Relaxed structures from a DFT study of Ga on Al's site in Al2O3 (R-3c); neutral

They can include metastable forms, forms that only their symmetry keeps from distorting, and reference structures, such as a clean host or a free molecule. Many lattices were held, and may come from another functional.

A supercell with the defect (31 Al, 1 Ga and 48 O atoms), relaxed in r2SCAN:
80
Lattice="-4.7539 -8.2341 0 -9.5079 0 0 -4.7539 -2.7447 -8.6536" pbc="T T T"
Al -14.262 -8.234 -8.412
Al -9.512 -8.216 -8.425
Al -11.867 -4.122 -8.425
Al -7.144 -4.13 -8.425
O -13.352 -9.602 -7.571
O -8.553 -9.549 -7.589
O -15.901 -8.337 -7.57
O -11.154 -8.348 -7.57
O -13.532 -6.761 -7.571
O -8.777 -6.743 -7.575
O -10.96 -5.495 -7.575
O -6.208 -5.486 -7.571
O -13.501 -4.285 -7.588
O -8.786 -4.228 -7.575
O -11.161 -2.632 -7.571
O -6.47 -2.631 -7.589
Ga -4.754 -2.744 -6.788
Al -11.883 -6.863 -6.73
Al -7.131 -6.86 -6.73
Al -9.51 -2.746 -6.73
Al -9.508 -5.489 -6.251
Al -16.627 -9.597 -6.245
Al -11.899 -9.601 -6.245
Al -14.26 -5.504 -6.245
O -14.984 -9.718 -5.405
O -10.264 -9.702 -5.378
O -12.617 -8.12 -5.406
O -7.86 -8.121 -5.407
O -15.184 -6.867 -5.405
O -10.428 -6.861 -5.409
O -12.61 -5.603 -5.406
O -7.86 -5.603 -5.409
O -10.235 -4.008 -5.409
O -5.483 -4.04 -5.378
O -12.777 -2.729 -5.378
O -8.054 -2.747 -5.406
Al -14.262 -8.234 -4.563
Al -9.508 -8.229 -4.563
Al -11.88 -4.12 -4.563
Al -7.135 -4.12 -4.563
Al -11.885 -6.861 -4.086
Al -7.131 -6.862 -4.086
Al -9.507 -2.744 -4.086
Al -4.754 -2.744 -4.096
O -10.968 -8.228 -3.237
O -6.21 -8.234 -3.244
O -13.534 -6.972 -3.243
O -8.78 -6.97 -3.246
O -11.155 -5.377 -3.247
O -6.406 -5.383 -3.237
O -8.588 -4.119 -3.247
O -3.83 -4.115 -3.244
O -11.149 -2.854 -3.236
O -6.402 -2.859 -3.243
O -8.78 -1.259 -3.244
O -4.03 -1.258 -3.243
Al -9.508 -5.489 -2.404
Al -4.751 -5.488 -2.408
Al -7.131 -1.376 -2.408
Al -2.379 -1.37 -2.408
Al -14.262 -8.234 -1.922
Al -9.511 -8.234 -1.927
Al -11.884 -4.115 -1.927
Al -7.129 -4.119 -1.927
O -12.614 -8.347 -1.075
O -7.865 -8.347 -1.091
O -10.235 -6.751 -1.084
O -5.482 -6.753 -1.075
O -12.803 -5.484 -1.091
O -8.053 -5.489 -1.083
O -10.236 -4.231 -1.083
O -5.481 -4.229 -1.082
O -7.856 -2.639 -1.091
O -3.107 -2.634 -1.083
O -10.427 -1.371 -1.075
O -5.674 -1.374 -1.082
Al -11.879 -6.854 -0.246
Al -7.141 -6.861 -0.246
Al -9.503 -2.754 -0.246
Al -4.754 -2.745 -0.24

A supercell with the defect (63 Al, 1 Ga and 96 O atoms), relaxed in r2SCAN:
160
Lattice="9.5079 -5.4894 -4.3268 0 10.9788 -4.3268 9.5079 5.4894 4.3268" pbc="T T T"
Ga 9.508 5.489 -6.786
Al 9.509 2.731 -6.245
Al 7.118 6.867 -6.245
Al 11.896 6.87 -6.245
O 8.779 -1.481 -5.409
O 8.585 1.366 -5.408
O 11.16 2.632 -5.408
O 8.779 4.195 -5.377
O 6.207 5.487 -5.408
O 10.993 5.505 -5.377
O 4.025 6.749 -5.409
O 8.751 6.768 -5.377
O 13.54 6.752 -5.408
O 11.156 8.349 -5.408
O 6.399 8.35 -5.408
Al 9.51 0.004 -4.566
Al 7.125 4.113 -4.56
Al 11.891 4.114 -4.56
Al 4.756 8.231 -4.566
Al 9.507 8.241 -4.56
Al 14.258 8.234 -4.566
Al 9.502 -2.725 -4.098
Al 7.13 1.371 -4.085
Al 11.886 1.372 -4.088
Al 4.754 5.489 -4.088
Al 9.508 5.489 -4.092
Al 14.264 5.489 -4.085
Al 2.396 9.602 -4.098
Al 7.13 9.608 -4.085
Al 11.884 9.607 -4.088
Al 16.625 9.592 -4.098
O 10.463 -4.059 -3.262
O 0.761 9.437 -3.262
O 17.3 11.091 -3.262
O 7.86 -2.858 -3.244
O 5.482 -1.26 -3.245
O 10.236 -1.253 -3.248
O 8.051 -0.001 -3.245
O 12.806 0.001 -3.247
O 5.481 1.261 -3.245
O 10.236 1.265 -3.246
O 3.107 2.856 -3.247
O 7.854 2.85 -3.237
O 12.614 2.855 -3.245
O 5.673 4.116 -3.245
O 10.432 4.118 -3.239
O 15.183 4.116 -3.245
O 3.106 5.378 -3.247
O 7.859 5.375 -3.239
O 12.62 5.377 -3.237
O 5.485 6.971 -3.246
O 10.233 6.975 -3.239
O 14.991 6.973 -3.245
O 3.304 8.23 -3.248
O 8.049 8.241 -3.237
O 12.803 8.232 -3.246
O 17.561 8.236 -3.244
O 5.482 9.496 -3.245
O 10.236 9.497 -3.245
O 14.983 9.492 -3.248
O 3.103 11.09 -3.244
O 7.859 11.091 -3.245
O 12.612 11.09 -3.247
Al 7.131 -1.371 -2.402
Al 11.885 -1.37 -2.405
Al 4.754 2.745 -2.404
Al 9.508 2.747 -2.403
Al 14.261 2.744 -2.404
Al 2.379 6.861 -2.405
Al 7.133 6.861 -2.403
Al 11.883 6.86 -2.403
Al 16.638 6.862 -2.402
Al 4.754 10.978 -2.402
Al 9.508 10.979 -2.404
Al 14.26 10.978 -2.405
Al 4.755 0 -1.925
Al 9.507 0.002 -1.923
Al 14.258 0 -1.927
Al 2.379 4.12 -1.927
Al 7.132 4.117 -1.921
Al 11.884 4.118 -1.921
Al 16.638 4.118 -1.925
Al 4.756 8.233 -1.923
Al 9.507 8.233 -1.921
Al 14.26 8.232 -1.923
Al 7.13 12.35 -1.925
Al 11.886 12.348 -1.927
O 3.836 -1.373 -1.083
O 8.587 -1.369 -1.08
O 13.34 -1.372 -1.082
O 1.648 -0.11 -1.076
O 6.402 -0.11 -1.082
O 11.156 -0.109 -1.083
O 15.904 -0.112 -1.091
O 4.028 1.484 -1.083
O 8.78 1.484 -1.081
O 13.532 1.484 -1.084
O 18.287 1.482 -1.076
O 6.21 2.745 -1.08
O 10.964 2.745 -1.081
O 15.717 2.747 -1.083
O 1.458 2.751 -1.091
O 4.027 4.007 -1.084
O 8.78 4.006 -1.079
O 13.533 4.006 -1.08
O 1.65 5.601 -1.082
O 6.403 5.6 -1.081
O 11.157 5.601 -1.079
O 15.909 5.599 -1.082
O 3.835 6.861 -1.084
O 8.587 6.862 -1.079
O 13.34 6.862 -1.081
O 6.403 8.122 -1.081
O 11.156 8.123 -1.081
O 15.908 8.121 -1.08
O 4.029 9.716 -1.08
O 8.78 9.717 -1.08
O 13.532 9.717 -1.084
O 6.212 10.978 -1.082
O 10.964 10.977 -1.084
O 8.779 12.238 -1.083
O 6.401 13.833 -1.083
O 11.161 13.83 -1.091
O 8.588 15.096 -1.076
Al 2.384 1.382 -0.246
Al 7.132 1.372 -0.241
Al 11.884 1.373 -0.242
Al 16.627 1.374 -0.246
Al 4.754 5.49 -0.242
Al 9.508 5.489 -0.24
Al 14.261 5.49 -0.241
Al 7.13 9.606 -0.241
Al 11.885 9.606 -0.242
Al 9.512 13.713 -0.246
Al 4.759 2.747 0.239
Al 9.508 2.744 0.24
Al 14.257 2.748 0.239
Al 7.13 6.862 0.24
Al 11.885 6.862 0.24
Al 9.507 10.973 0.239
O 5.676 1.371 1.081
O 10.428 1.371 1.08
O 15.17 1.38 1.083
O 3.119 2.641 1.083
O 7.859 2.635 1.083
O 12.611 2.634 1.078
O 5.483 4.23 1.078
O 10.235 4.228 1.083
O 8.052 5.491 1.083
O 12.804 5.489 1.083
O 10.237 6.749 1.083
O 5.481 6.752 1.08
O 7.86 8.344 1.083
O 10.429 9.605 1.078
O 7.858 10.867 1.081
O 10.235 12.447 1.083
Al 7.13 4.12 1.92
Al 11.883 4.115 1.92
Al 9.511 8.234 1.92
Al 9.508 5.489 2.404

A supercell with the defect (31 Al, 1 Ga and 48 O atoms), relaxed in HSE06:
80
Lattice="-4.7509 -8.2288 0 -9.5018 0 0 -4.7509 -2.7429 -8.6486" pbc="T T T"
Al -14.253 -8.229 -8.406
Al -9.506 -8.211 -8.419
Al -11.86 -4.119 -8.419
Al -7.14 -4.127 -8.419
O -13.343 -9.596 -7.566
O -8.549 -9.546 -7.585
O -15.891 -8.332 -7.565
O -11.148 -8.343 -7.565
O -13.524 -6.756 -7.566
O -8.772 -6.738 -7.571
O -10.953 -5.491 -7.571
O -6.204 -5.483 -7.566
O -13.494 -4.28 -7.584
O -8.78 -4.225 -7.57
O -11.154 -2.63 -7.566
O -6.463 -2.629 -7.585
Ga -4.751 -2.743 -6.789
Al -11.876 -6.858 -6.727
Al -7.126 -6.855 -6.727
Al -9.504 -2.744 -6.727
Al -16.617 -9.592 -6.24
Al -11.891 -9.595 -6.24
Al -14.251 -5.5 -6.24
Al -9.502 -5.486 -6.246
O -14.975 -9.712 -5.402
O -10.256 -9.697 -5.376
O -12.609 -8.114 -5.402
O -7.855 -8.116 -5.404
O -15.175 -6.863 -5.402
O -10.422 -6.856 -5.405
O -12.602 -5.6 -5.403
O -7.855 -5.599 -5.405
O -10.229 -4.005 -5.406
O -5.479 -4.036 -5.376
O -12.77 -2.728 -5.376
O -8.049 -2.745 -5.403
Al -14.253 -8.229 -4.561
Al -9.503 -8.224 -4.561
Al -11.873 -4.116 -4.561
Al -7.13 -4.118 -4.561
Al -11.878 -6.856 -4.083
Al -7.127 -6.858 -4.083
Al -9.501 -2.743 -4.083
Al -4.751 -2.743 -4.093
O -10.961 -8.223 -3.235
O -6.206 -8.229 -3.242
O -13.525 -6.968 -3.241
O -8.775 -6.966 -3.244
O -11.148 -5.373 -3.245
O -6.402 -5.379 -3.235
O -8.583 -4.116 -3.245
O -3.828 -4.112 -3.242
O -11.142 -2.853 -3.234
O -6.398 -2.857 -3.241
O -8.775 -1.258 -3.242
O -4.028 -1.257 -3.242
Al -9.502 -5.486 -2.403
Al -4.748 -5.485 -2.408
Al -7.127 -1.375 -2.408
Al -2.378 -1.369 -2.408
Al -14.253 -8.229 -1.92
Al -9.505 -8.229 -1.925
Al -11.876 -4.112 -1.925
Al -7.125 -4.117 -1.925
O -12.607 -8.342 -1.074
O -7.86 -8.342 -1.09
O -10.229 -6.746 -1.083
O -5.478 -6.749 -1.075
O -12.795 -5.481 -1.09
O -8.048 -5.485 -1.082
O -10.229 -4.229 -1.082
O -5.478 -4.226 -1.082
O -7.851 -2.637 -1.091
O -3.105 -2.632 -1.082
O -10.421 -1.37 -1.074
O -5.671 -1.373 -1.081
Al -7.136 -6.857 -0.247
Al -11.872 -6.849 -0.247
Al -9.498 -2.752 -0.246
Al -4.751 -2.743 -0.241

A supercell with the defect (31 Al, 1 Ga and 48 O atoms), relaxed in PBEsol:
80
Lattice="-4.7727 -8.2666 0 -9.5455 0 0 -4.7727 -2.7555 -8.6721" pbc="T T T"
Al -14.318 -8.266 -8.427
Al -9.551 -8.249 -8.44
Al -11.914 -4.137 -8.44
Al -7.172 -4.146 -8.44
O -13.402 -9.64 -7.587
O -8.587 -9.589 -7.603
O -15.966 -8.373 -7.586
O -11.2 -8.383 -7.586
O -13.587 -6.785 -7.587
O -8.813 -6.768 -7.591
O -11.002 -5.516 -7.591
O -6.231 -5.508 -7.587
O -13.556 -4.301 -7.602
O -8.821 -4.246 -7.591
O -11.206 -2.64 -7.587
O -6.494 -2.64 -7.603
Ga -4.773 -2.755 -6.811
Al -11.93 -6.89 -6.748
Al -7.159 -6.887 -6.748
Al -9.547 -2.756 -6.748
Al -16.694 -9.636 -6.255
Al -11.944 -9.64 -6.255
Al -14.317 -5.524 -6.255
Al -9.546 -5.511 -6.261
O -15.043 -9.758 -5.417
O -10.303 -9.743 -5.39
O -12.666 -8.151 -5.418
O -7.89 -8.151 -5.418
O -15.246 -6.894 -5.417
O -10.472 -6.888 -5.42
O -12.659 -5.628 -5.418
O -7.89 -5.627 -5.42
O -5.503 -4.054 -5.39
O -10.275 -4.022 -5.421
O -8.088 -2.758 -5.418
O -12.83 -2.739 -5.389
Al -14.318 -8.267 -4.576
Al -9.546 -8.262 -4.576
Al -11.927 -4.136 -4.576
Al -7.164 -4.136 -4.576
Al -11.932 -6.888 -4.092
Al -7.16 -6.889 -4.092
Al -9.545 -2.755 -4.092
Al -4.773 -2.755 -4.105
O -6.233 -8.267 -3.251
O -8.816 -6.999 -3.253
O -11.2 -5.396 -3.253
O -8.62 -4.135 -3.254
O -3.844 -4.131 -3.251
O -6.428 -2.871 -3.25
O -8.816 -1.262 -3.25
O -4.047 -1.261 -3.251
O -11.01 -8.261 -3.244
O -13.588 -7.001 -3.25
O -6.433 -5.402 -3.244
O -11.194 -2.867 -3.243
Al -9.546 -5.511 -2.412
Al -4.77 -5.51 -2.417
Al -7.159 -1.381 -2.416
Al -2.389 -1.376 -2.417
Al -14.319 -8.267 -1.923
Al -9.548 -8.267 -1.928
Al -11.931 -4.131 -1.928
Al -7.158 -4.135 -1.928
O -12.663 -8.382 -1.077
O -7.894 -8.382 -1.092
O -10.274 -6.776 -1.086
O -5.503 -6.778 -1.078
O -12.856 -5.506 -1.092
O -8.087 -5.51 -1.085
O -10.276 -4.25 -1.085
O -5.502 -4.247 -1.085
O -7.887 -2.648 -1.093
O -3.118 -2.643 -1.086
O -10.471 -1.376 -1.077
O -5.699 -1.379 -1.085
Al -11.926 -6.882 -0.25
Al -7.169 -6.888 -0.25
Al -9.542 -2.765 -0.25
Al -4.773 -2.756 -0.244
